FeCo2B (Pnma)

The starting structure is Materials Project mp-1188282.

Method
VASP relaxed the atoms and the lattice in PBE, with PBE PAW potentials (B, Fe_pv, Co), a 520 eV cutoff, Gaussian smearing of 0.1 eV and 5×4×6 k-points along the computed cell's own vectors. The spins are collinear and spin–orbit coupling is left out, so no moment has an orbital part. An atom's moment is the part within a sphere round it, so the atoms' moments needn't add up to the cell's. In a test, such moments on V to Ni lay typically 0.2 to 0.4 μB from measured ordered moments. In a test, a search of spin orders like the one below ended with antiparallel spins for three in four known antiferromagnets, and with parallel ones for seven in eight ferromagnets.

Computing times, on virtual CPUs of a shared Intel Xeon server
Method | k-points | Work | Runs | Total CPU time
PBE (VASP) | 5×4×6 | 1 cell of 16 atoms, relaxed | 4 | 5.1 h
A total includes any relaxation, mostly from another method's geometry, and further runs for band edges, spin states, other properties or references, whose cells and meshes can differ.

The PBE formation energy is against the pure elements, each relaxed by the same method, and has no fitted corrections. In a test on known compounds, such values lay typically 0.05 eV per atom from measured enthalpies, and over 0.18 in one case of ten. It doesn't show whether the crystal is stable against other compounds.

Structure
The crystal is orthorhombic (Pnma). Its 16-atom cell in JSON:
{"lattice_angstrom": [[5.2586, 0.0, 0.0], [0.0, 6.5715, 0.0], [0.0, 0.0, 4.406]], "species": ["B", "B", "B", "B", "Fe", "Fe", "Fe", "Fe", "Co", "Co", "Co", "Co", "Co", "Co", "Co", "Co"], "fractional": [[0.8855, 0.25, 0.0781], [0.3855, 0.25, 0.4219], [0.1145, 0.75, 0.9219], [0.6145, 0.75, 0.5781], [0.5219, 0.25, 0.8721], [0.0219, 0.25, 0.6279], [0.4781, 0.75, 0.1279], [0.9781, 0.75, 0.3721], [0.6819, 0.0562, 0.3522], [0.1819, 0.4438, 0.1478], [0.3181, 0.5562, 0.6478], [0.8181, 0.9438, 0.8522], [0.3181, 0.9438, 0.6478], [0.8181, 0.5562, 0.8522], [0.6819, 0.4438, 0.3522], [0.1819, 0.0562, 0.1478]]}

Spin moments in μB, in the same order of atoms:
PBE: −0.10 −0.10 −0.10 −0.10 2.40 2.40 2.40 2.40 1.18 1.18 1.18 1.18 1.18 1.18 1.18 1.18

Results
Property | Method and value
Net spin moment of the 16-atom cell | PBE gives 18.43 μB
Formation energy | PBE gives −0.216 eV/atom
Volume | PBE gives 9.52 Å³ per atom

In PBE the state given has parallel spins, and no gap or one of under 0.1 eV. Its spins started with sizes of 3 μB on Fe and 2.5 μB on Co. The crystal was first relaxed from a start with parallel spins, and two other patterns of signs were then tried at that geometry. The first state is the one given. The nearest other had antiparallel spins that cancel, and lay 118 meV per atom of Co or Fe above it. An order that wasn't tried may lie lower. The relaxation kept the symmetry of the atoms and their starting spins. Any distortions of under 0.02 Å were then averaged out.